Relaxed structures: Zr4PdHg

In Zr4PdHg, every Zr atom was replaced by Sc, Ti or Hf. Each began in the structure of Zr4PdHg, and the atoms and the lattice relaxed within its symmetry.

Zr4PdHg (P4/mmm), relaxed in PBEsol (our DFT code):
{"group": "P4/mmm", "cell": {"a": 3.31, "c": 11.253}, "sites": [["Hg", "1d", 0.5, 0.5, 0.5], ["Pd", "1a", 0, 0, 0], ["Zr", "2g", 0, 0, 0.3284], ["Zr", "2h", 0.5, 0.5, 0.1487]]}

Zr4PdHg (P4/mmm), relaxed in BLYP (VASP):
{"group": "P4/mmm", "cell": {"a": 3.388, "c": 11.725}, "sites": [["Hg", "1d", 0.5, 0.5, 0.5], ["Pd", "1a", 0, 0, 0], ["Zr", "2g", 0, 0, 0.3248], ["Zr", "2h", 0.5, 0.5, 0.1492]]}

Zr4PdHg (P4/mmm), relaxed in r2SCAN+rVV10 (VASP):
{"group": "P4/mmm", "cell": {"a": 3.329, "c": 11.391}, "sites": [["Hg", "1d", 0.5, 0.5, 0.5], ["Pd", "1a", 0, 0, 0], ["Zr", "2g", 0, 0, 0.3288], ["Zr", "2h", 0.5, 0.5, 0.149]]}

Zr4PdHg (P4/mmm), relaxed in TM (VASP):
{"group": "P4/mmm", "cell": {"a": 3.323, "c": 11.366}, "sites": [["Hg", "1d", 0.5, 0.5, 0.5], ["Pd", "1a", 0, 0, 0], ["Zr", "2g", 0, 0, 0.3289], ["Zr", "2h", 0.5, 0.5, 0.1489]]}

Sc4PdHg (P4/mmm), relaxed in PBEsol (our DFT code):
{"group": "P4/mmm", "cell": {"a": 3.264, "c": 11.748}, "sites": [["Hg", "1d", 0.5, 0.5, 0.5], ["Pd", "1a", 0, 0, 0], ["Sc", "2g", 0, 0, 0.3334], ["Sc", "2h", 0.5, 0.5, 0.1366]]}

Sc4PdHg (P4/mmm), relaxed in r2SCAN+rVV10 (VASP):
{"group": "P4/mmm", "cell": {"a": 3.288, "c": 11.917}, "sites": [["Hg", "1d", 0.5, 0.5, 0.5], ["Pd", "1a", 0, 0, 0], ["Sc", "2g", 0, 0, 0.3353], ["Sc", "2h", 0.5, 0.5, 0.1359]]}

Sc4PdHg (P4/mmm), relaxed in TM (VASP):
{"group": "P4/mmm", "cell": {"a": 3.282, "c": 11.863}, "sites": [["Hg", "1d", 0.5, 0.5, 0.5], ["Pd", "1a", 0, 0, 0], ["Sc", "2g", 0, 0, 0.3344], ["Sc", "2h", 0.5, 0.5, 0.1375]]}

Sc4PdHg (P4/mmm), relaxed in HSE06 (our DFT code):
{"group": "P4/mmm", "cell": {"a": 3.306, "c": 12.004}, "sites": [["Hg", "1d", 0.5, 0.5, 0.5], ["Pd", "1a", 0, 0, 0], ["Sc", "2g", 0, 0, 0.337], ["Sc", "2h", 0.5, 0.5, 0.1343]]}

Ti4PdHg (P4/mmm), relaxed in PBEsol (our DFT code):
{"group": "P4/mmm", "cell": {"a": 3.082, "c": 10.488}, "sites": [["Hg", "1d", 0.5, 0.5, 0.5], ["Pd", "1a", 0, 0, 0], ["Ti", "2g", 0, 0, 0.3178], ["Ti", "2h", 0.5, 0.5, 0.1542]]}

Ti4PdHg (P4/mmm), relaxed in r2SCAN+rVV10 (VASP):
{"group": "P4/mmm", "cell": {"a": 3.096, "c": 10.587}, "sites": [["Hg", "1d", 0.5, 0.5, 0.5], ["Pd", "1a", 0, 0, 0], ["Ti", "2g", 0, 0, 0.318], ["Ti", "2h", 0.5, 0.5, 0.1539]]}

Ti4PdHg (P4/mmm), relaxed in TM (VASP):
{"group": "P4/mmm", "cell": {"a": 3.092, "c": 10.587}, "sites": [["Hg", "1d", 0.5, 0.5, 0.5], ["Pd", "1a", 0, 0, 0], ["Ti", "2g", 0, 0, 0.3184], ["Ti", "2h", 0.5, 0.5, 0.1541]]}

Ti4PdHg (P4/mmm), relaxed in HSE06 (our DFT code):
{"group": "P4/mmm", "cell": {"a": 3.07, "c": 10.782}, "sites": [["Hg", "1d", 0.5, 0.5, 0.5], ["Pd", "1a", 0, 0, 0], ["Ti", "2g", 0, 0, 0.3178], ["Ti", "2h", 0.5, 0.5, 0.1554]]}

Hf4PdHg (P4/mmm), relaxed in PBEsol (our DFT code):
{"group": "P4/mmm", "cell": {"a": 3.238, "c": 11.397}, "sites": [["Hf", "2g", 0, 0, 0.3261], ["Hf", "2h", 0.5, 0.5, 0.1504], ["Hg", "1d", 0.5, 0.5, 0.5], ["Pd", "1a", 0, 0, 0]]}

Hf4PdHg (P4/mmm), relaxed in BLYP (VASP):
{"group": "P4/mmm", "cell": {"a": 3.293, "c": 11.97}, "sites": [["Hf", "2g", 0, 0, 0.3218], ["Hf", "2h", 0.5, 0.5, 0.1509], ["Hg", "1d", 0.5, 0.5, 0.5], ["Pd", "1a", 0, 0, 0]]}

Hf4PdHg (P4/mmm), relaxed in r2SCAN+rVV10 (VASP):
{"group": "P4/mmm", "cell": {"a": 3.251, "c": 11.428}, "sites": [["Hf", "2g", 0, 0, 0.3265], ["Hf", "2h", 0.5, 0.5, 0.1506], ["Hg", "1d", 0.5, 0.5, 0.5], ["Pd", "1a", 0, 0, 0]]}

Hf4PdHg (P4/mmm), relaxed in TM (VASP):
{"group": "P4/mmm", "cell": {"a": 3.245, "c": 11.401}, "sites": [["Hf", "2g", 0, 0, 0.3264], ["Hf", "2h", 0.5, 0.5, 0.1506], ["Hg", "1d", 0.5, 0.5, 0.5], ["Pd", "1a", 0, 0, 0]]}

Hf4PdHg (P4/mmm), relaxed in HSE06 (our DFT code):
{"group": "P4/mmm", "cell": {"a": 3.246, "c": 11.753}, "sites": [["Hf", "2g", 0, 0, 0.3266], ["Hf", "2h", 0.5, 0.5, 0.1519], ["Hg", "1d", 0.5, 0.5, 0.5], ["Pd", "1a", 0, 0, 0]]}

Ti4PdHg (P4/mmm), held on the lattice of Zr4PdHg, relaxed in r2SCAN (our DFT code):
{"group": "P4/mmm", "cell": {"a": 3.335, "c": 11.447}, "sites": [["Hg", "1d", 0.5, 0.5, 0.5], ["Pd", "1a", 0, 0, 0], ["Ti", "2g", 0, 0, 0.3053], ["Ti", "2h", 0.5, 0.5, 0.1463]]}

Ti4PdHg (P4/mmm), held on the lattice of Zr4PdHg, relaxed in PBEsol (our DFT code):
{"group": "P4/mmm", "cell": {"a": 3.31, "c": 11.253}, "sites": [["Hg", "1d", 0.5, 0.5, 0.5], ["Pd", "1a", 0, 0, 0], ["Ti", "2g", 0, 0, 0.3067], ["Ti", "2h", 0.5, 0.5, 0.1469]]}

Ti4PdHg (P4/mmm), held on the lattice of Zr4PdHg, relaxed in r2SCAN+rVV10 (VASP):
{"group": "P4/mmm", "cell": {"a": 3.329, "c": 11.393}, "sites": [["Hg", "1d", 0.5, 0.5, 0.5], ["Pd", "1a", 0, 0, 0], ["Ti", "2g", 0, 0, 0.3071], ["Ti", "2h", 0.5, 0.5, 0.1471]]}

Ti4PdHg (P4/mmm), held on the lattice of Zr4PdHg, relaxed in TM (VASP):
{"group": "P4/mmm", "cell": {"a": 3.323, "c": 11.364}, "sites": [["Hg", "1d", 0.5, 0.5, 0.5], ["Pd", "1a", 0, 0, 0], ["Ti", "2g", 0, 0, 0.31], ["Ti", "2h", 0.5, 0.5, 0.1481]]}

Ti4PdHg (P4/mmm), held on the lattice of Zr4PdHg, relaxed in HSE06 (our DFT code):
{"group": "P4/mmm", "cell": {"a": 3.318, "c": 11.547}, "sites": [["Hg", "1d", 0.5, 0.5, 0.5], ["Pd", "1a", 0, 0, 0], ["Ti", "2g", 0, 0, 0.3022], ["Ti", "2h", 0.5, 0.5, 0.1467]]}
